Relaxed structures: MgCr4O8

Biaxial strain was applied to MgCr4O8 in the (001) plane. Positive strain is tensile. Indices refer to the conventional cell of the ordered crystal (F-43m). The atoms and the rest of the lattice relaxed, so that the only stress is the imposed one.

MgCr4O8 (F-43m), -1% biaxial strain in the (001) plane, spin-polarized, relaxed in PBE (Quantum ESPRESSO):
{"group": "I-4m2", "cell": {"a": 5.837, "c": 8.429}, "sites": [["Cr", "8i", 0, 0.2537, 0.6262], ["Mg", "2c", 0, 0.5, 0.25], ["O", "8i", 0, 0.2283, 0.3889], ["O", "8i", 0, 0.2824, 0.8549]]}

MgCr4O8 (F-43m), -0.5% biaxial strain in the (001) plane, spin-polarized, relaxed in PBE (Quantum ESPRESSO):
{"group": "I-4m2", "cell": {"a": 5.866, "c": 8.384}, "sites": [["Cr", "8i", 0, 0.2535, 0.6264], ["Mg", "2c", 0, 0.5, 0.25], ["O", "8i", 0, 0.2272, 0.3879], ["O", "8i", 0, 0.2843, 0.8559]]}

MgCr4O8 (F-43m), +0.5% biaxial strain in the (001) plane, spin-polarized, relaxed in PBE (Quantum ESPRESSO):
{"group": "I-4m2", "cell": {"a": 5.925, "c": 8.293}, "sites": [["Cr", "8i", 0, 0.2532, 0.6268], ["Mg", "2c", 0, 0.5, 0.25], ["O", "8i", 0, 0.2249, 0.3861], ["O", "8i", 0, 0.2877, 0.858]]}

MgCr4O8 (F-43m), +1% biaxial strain in the (001) plane, spin-polarized, relaxed in PBE (Quantum ESPRESSO):
{"group": "I-4m2", "cell": {"a": 5.955, "c": 8.248}, "sites": [["Cr", "8i", 0, 0.2531, 0.627], ["Mg", "2c", 0, 0.5, 0.25], ["O", "8i", 0, 0.2237, 0.3851], ["O", "8i", 0, 0.2894, 0.8591]]}

MgCr4O8 (F-43m), +1% biaxial strain in the (001) plane, other dimensions held, spin-polarized, relaxed in PBE (Quantum ESPRESSO):
{"group": "I-4m2", "cell": {"a": 5.955, "c": 8.338}, "sites": [["Cr", "8i", 0, 0.2533, 0.6268], ["Mg", "2c", 0, 0.5, 0.25], ["O", "8i", 0, 0.2245, 0.3864], ["O", "8i", 0, 0.2892, 0.8571]]}
